Relaxed structures: NaMnCl3

One point defect at a time was put into NaMnCl3: Na vacancy; Cl vacancy. The perfect cell has 30 atoms. Its lattice was held, and the atoms relaxed.

A neutral Na vacancy in NaMnCl3 (R-3), 30-atom cell, spin-polarized, relaxed in PBEsol (Quantum ESPRESSO):
29
Lattice="3.2644 -5.6542 0 6.5289 0 0 0 0 18.5298" pbc="T T T"
Mn 3.264 -1.885 0.076
Cl 5.743 -5.611 1.45
Cl 8.517 -3.529 1.45
Cl 5.327 -2.168 1.45
Na 0 0 2.628
Na 6.529 -3.769 3.52
Cl 4.094 -3.824 4.741
Cl 1.17 -1.634 4.741
Cl 4.529 -0.197 4.741
Mn 3.264 -1.885 6.058
Mn 0 0 6.281
Cl 2.43 -3.715 7.598
Cl 5.267 -1.692 7.598
Cl 2.097 -0.247 7.598
Na 6.529 -3.769 8.834
Na 3.264 -1.885 9.697
Cl 7.73 -5.383 10.906
Cl 4.531 -4.003 10.906
Cl 7.325 -1.922 10.906
Mn 0 0 12.337
Mn 6.529 -3.769 12.424
Cl 5.307 -5.445 13.687
Cl 8.591 -3.99 13.687
Cl 5.689 -1.873 13.687
Na 3.264 -1.885 15.088
Cl 4.435 -3.516 17.209
Cl 1.266 -2.083 17.209
Cl 4.092 -0.055 17.209
Mn 6.529 -3.769 18.399

A neutral Cl vacancy in NaMnCl3 (R-3), 30-atom cell, spin-polarized, relaxed in PBEsol (Quantum ESPRESSO):
29
Lattice="3.2644 -5.6542 0 6.5289 0 0 0 0 18.5298" pbc="T T T"
Mn 3.27 -1.858 0.129
Cl 5.687 -5.574 1.435
Cl 8.544 -3.568 1.423
Cl 5.379 -2.071 1.426
Na 3.278 -5.617 2.723
Na 6.546 -3.719 3.453
Cl 4.147 -3.779 4.763
Cl 1.177 -1.634 4.807
Cl 4.525 -0.102 4.784
Mn 3.304 -1.846 6.067
Mn 3.275 -5.603 6.28
Cl 2.56 -3.659 7.698
Cl 5.261 -1.6 7.65
Cl 2.084 -0.185 7.655
Na 6.619 -3.704 8.617
Na 3.065 -1.758 9.67
Cl 7.77 -5.42 10.793
Cl 7.096 -2.135 10.892
Mn 6.184 -0.307 12.42
Mn 6.823 -3.922 12.566
Cl 5.248 -5.59 13.287
Cl 8.813 -4.049 13.844
Cl 5.685 -2.065 13.944
Na 3.211 -1.78 15.067
Na 3.267 -5.651 15.913
Cl 4.429 -3.507 17.112
Cl 1.266 -2.051 17.1
Cl 4.08 -0.019 17.075
Mn 6.522 -3.742 18.427
